SnZrTi2O8 (P422)

SnZrTi2O8 was built from HfZrTi2O8 (P222; itself made from HfO2 by substitution) by replacing Hf by Ta, then replacing Ta by Sn.

Structure relaxed by r2SCAN in the program VASP. Also run on that structure: the hybrid HSE06 (VASP). Relaxed separately: PBEsol (VASP) and the machine-learned potential CHGNet 0.3.0.

Computing times, on virtual CPUs of a shared Intel Xeon server
Method | k-points | One run
r2SCAN (VASP) | 6×6×6 | not given
PBEsol (VASP) | 6×6×6 | not given
LAK (VASP) | 6×6×6 | not given
mTASK (VASP) | 6×6×6 | not given
HSE06 (VASP) | 6×6×6 | not given
CHGNet 0.3.0 | n/a | under 1 s on 1 CPU
PBEsol+DMFT (w2dynamics) | 8×8×8 | 8.6 min on 8 CPUs
One run is the wall time to compute the 12-atom cell from scratch, at fixed geometry with those k-points, plus any analysis of its bands, orbitals and charges, which differs between methods. HSE06 (VASP) takes its exact exchange from every second k-point along each axis. DMFT's k-points and times are for primitive cells, which can have fewer atoms, and one run covers its bands and all the iterations of its loop.

A machine-learned potential finds that this structure, once disturbed, distorts and gains at least 79 meV per atom. Optical values are for the mean permittivity over polarisations, from direct transitions, broadened by 0.1 eV or more, and lack excitons, local fields and phonons. They have a k-mesh of their own (12×12×12), which can leave them a few per cent off. For HSE06 they come from the transitions of r2SCAN, all moved by the difference between the direct gaps, which can jump by a few tenths of an eV where that gap changes its k-point or its bands. The onset of absorption is not the band gap. In tests on known crystals, it was typically 23% too low in PBEsol and 8% too low in r2SCAN, but 9% too high with the hybrid HSE06. In tests on transparent crystals, the index at 589 nm was typically 11% too high in PBEsol and 6% too high in r2SCAN, and 3 or 4% off with the hybrid HSE06.

{"space_group": "P422 (No. 89)", "abc_angstrom": [5.076, 5.076, 4.89], "angles": [90, 90, 90], "sites": [["O", "8p", 0.3057, 0.196, 0.2544], ["Ti", "2e", 0, 0.5, 0], ["Zr", "1b", 0, 0, 0.5], ["Sn", "1d", 0.5, 0.5, 0.5]]}

Zr has 8 O at 2.20 Å; Ti has 8 O at 1.87 to 2.52 Å; Sn has 8 O at 2.19 Å.

At 0 K, CHGNet 0.3.0 finds it unstable against strain.

Band gap (eV): r2SCAN gives 1.81, HSE06 gives 2.82, PBEsol gives 1.26
Formation energy (eV/atom): r2SCAN gives −2.994, PBEsol gives −2.815
Volume per atom (Å³): r2SCAN gives 10.50, PBEsol gives 10.42, CHGNet 0.3.0 gives 10.84
Onset of strong absorption (10 per μm), in eV: r2SCAN gives 3.90, HSE06 gives 4.76, PBEsol gives 3.41
Reflectance at 589 nm (%): r2SCAN gives 19.1, HSE06 gives 16.4, PBEsol gives 22.1
Refractive index at 589 nm: r2SCAN gives 2.55, HSE06 gives 2.36, PBEsol gives 2.76

In r2SCAN the gap is nearly direct; the valence edge is mainly O p; the conduction edge is mainly Ti d and Sn s. Dynamical mean-field theory (PBEsol+DMFT in w2dynamics; U = 4.6 eV and J = 0.57 eV on Ti d; a static U of 8 eV on O p) describes the paramagnet at 600 K. Such results depend on U and J, and a gap is typically 0.6 eV off. The paramagnet is an insulator, whose gap is set by a wide band with few states. It has a gap of about 3.0 eV and no large unscreened d moment.